Monoclinic Al4Te2SeS from first principles

Al4Te2SeS was built from In4Te2SeS (Pm; itself made from InS by substitution) by replacing In by Al.

Method
The geometry is from PBE (GPAW, 550 eV cutoff) under symmetry constraints. Single-point runs followed with the hybrid PBE0 (VASP) and r2SCAN+D3(BJ) (VASP). Values from the machine-learned potential MACE-MPA-0 follow a separate relaxation.

Computing times, on virtual CPUs of a shared server
Method | k-points | One run
PBE (GPAW) | 5×6×2 | 1.7 min on 2 CPUs
r2SCAN+D3(BJ) (VASP) | 5×6×2 | not given
PBE0 (VASP) | 3×3×1 | not given
MACE-MPA-0 | n/a | under 1 s on 1 CPU
One run is the wall time to compute the 8-atom cell from scratch, at fixed geometry with those k-points, plus any analysis of its bands, orbitals and charges, which differs between methods.

An atom moved by 1.0 Å as the cell relaxed, so its bonds may not be those that it was built with. The cell's proportions changed by 42% as it relaxed. Spin-orbit coupling is left out of the properties listed below, though the crystal holds Te. The formation energy's elemental references include the S8 molecule. In PBE, the valence edge lies off the points of symmetry and was only roughly located, which at times puts the hole mass 10% or more off.

Properties
Property | Method and value
Band gap (eV) | PBE gives 1.48, PBE0 gives 2.84, r2SCAN+D3(BJ) gives 1.78
Formation energy (eV/atom) | PBE gives −0.495, MACE-MPA-0 gives −0.503
Volume per atom (Å³) | PBE gives 29.19, MACE-MPA-0 gives 29.13
Bulk modulus (GPa) | MACE-MPA-0 gives 31
Harmonic-mean hole mass (m_e) | PBE gives 1.38

In PBE the gap is indirect.

Stability
At 0 K, MACE-MPA-0 finds no imaginary vibration in a supercell of 64 atoms.

Structure
The crystal is monoclinic (Pm). Its primitive cell in POSCAR format:
Al4Te2SeS
1.0
6.1553 0 0.0319
0 3.9777 0
0.1008 0 9.5393
S Se Al Te
1 1 4 2
Direct
0.2202 0 0.7033
0.7114 0.5 0.8001
0.4007 0.5 0.6356
0.5396 0.5 0.379
0.9235 0 0.8608
0.045 0 0.1198
0.3316 0.5 0.1356
0.828 0 0.3659